Relaxed structures: CoPd6Si

In CoPd6Si, every Pd atom was replaced by Pt or Au. Each began in the structure of CoPd6Si, and the atoms and the lattice relaxed within its symmetry.

CoPd6Si (P4/mmm), spin-polarized, unstable to distortion according to a learned potential, relaxed in LDA (VASP):
{"group": "P4/mmm", "cell": {"a": 3.81, "c": 7.442}, "sites": [["Co", "1a", 0, 0, 0], ["Pd", "1c", 0.5, 0.5, 0], ["Pd", "1d", 0.5, 0.5, 0.5], ["Pd", "4i", 0, 0.5, 0.2514], ["Si", "1b", 0, 0, 0.5]]}

CoAu6Si (P4/mmm), held on the lattice of CoPd6Si, spin-polarized, relaxed in LDA (VASP):
{"group": "P4/mmm", "cell": {"a": 3.81, "c": 7.442}, "sites": [["Au", "1c", 0.5, 0.5, 0], ["Au", "1d", 0.5, 0.5, 0.5], ["Au", "4i", 0, 0.5, 0.247], ["Co", "1a", 0, 0, 0], ["Si", "1b", 0, 0, 0.5]]}
